Relaxed structures: V4Cr

In V4Cr, every V atom was replaced by Ti, Mo, W or Au. Each began in the structure of V4Cr, and the atoms and the lattice relaxed within its symmetry.

V4Cr (I4/m), relaxed in r2SCAN:
{"group": "I4/m", "cell": {"a": 6.62, "c": 2.928}, "sites": [["Cr", "2a", 0, 0, 0], ["V", "8h", 0.0936, 0.708, 0.5]]}

V4Cr (I4/m), relaxed in HSE06:
{"group": "I4/m", "cell": {"a": 6.621, "c": 2.883}, "sites": [["Cr", "2a", 0, 0, 0], ["V", "8h", 0.0912, 0.711, 0.5]]}

W4Cr (I4/m), relaxed in PBEsol:
{"group": "I4/m", "cell": {"a": 6.925, "c": 3.101}, "sites": [["Cr", "2a", 0, 0, 0], ["W", "8h", 0.0986, 0.7043, 0.5]]}

W4Cr (I4/m), relaxed in HSE06:
{"group": "I4/m", "cell": {"a": 6.943, "c": 3.111}, "sites": [["Cr", "2a", 0, 0, 0], ["W", "8h", 0.0983, 0.7055, 0.5]]}

Ti4Cr (I4/m), held on the lattice of V4Cr, relaxed in r2SCAN:
{"group": "I4/m", "cell": {"a": 6.62, "c": 2.928}, "sites": [["Cr", "2a", 0, 0, 0], ["Ti", "8h", 0.0893, 0.72, 0.5]]}

Ti4Cr (I4/m), held on the lattice of V4Cr, relaxed in PBEsol:
{"group": "I4/m", "cell": {"a": 6.563, "c": 2.911}, "sites": [["Cr", "2a", 0, 0, 0], ["Ti", "8h", 0.0896, 0.7181, 0.5]]}
